Orthorhombic Co4InAlB4 from first principles

This crystal was built from Fe4InAlB4 (Cmmm; itself made from Mn2AlB2 by substitution) by replacing Fe by Co.

How was it computed?
Structure relaxed by r2SCAN in the program VASP. Relaxed separately: PBEsol (VASP) and the machine-learned potential PET-OMat-S.

Computing times, on virtual CPUs of a shared Intel Xeon server
Method | k-points | One run
r2SCAN (VASP) | 11×6×11 | not given
r2SCAN (GPAW) | 11×6×11 | 8.3 min on 8 CPUs
PBEsol (VASP) | 11×6×11 | not given
LAK (VASP) | 11×6×11 | not given
PET-OMat-S | n/a | under 1 s on 1 CPU
One run is the wall time to compute the 10-atom cell from scratch, at fixed geometry with those k-points, plus any analysis of its bands, orbitals and charges, which differs between methods.

The properties listed below are for a state with no moment on Co. The density of states is a broadened average over interpolated bands, and can be 20% or more from the value at the Fermi level itself.

Where are the atoms?
{"space_group": "Cmmm (No. 65)", "abc_angstrom": [2.979, 11.302, 5.681], "angles": [90, 90, 90], "sites": [["B", "4i", 0, 0.2141, 0], ["B", "4j", 0, 0.2044, 0.5], ["Al", "2d", 0, 0, 0.5], ["Co", "8n", 0, 0.3434, 0.2637], ["In", "2a", 0, 0, 0]]}

What does the calculation predict?
Method | Formation energy (eV/atom) | Volume per atom (Å³) | Bulk modulus (GPa) | Density of states at E_F (states/eV per atom)
r2SCAN | −0.129 | 9.56 | n/a | 0.54
PBEsol | −0.264 | 9.48 | n/a | 0.60
PET-OMat-S | −0.198 | 9.73 | 190 | n/a

It has no band gap in r2SCAN, and the states at the Fermi level are mainly Co d.

What is known of its stability?
At 0 K, PET-OMat-S finds no imaginary vibration in a supercell of 20 atoms.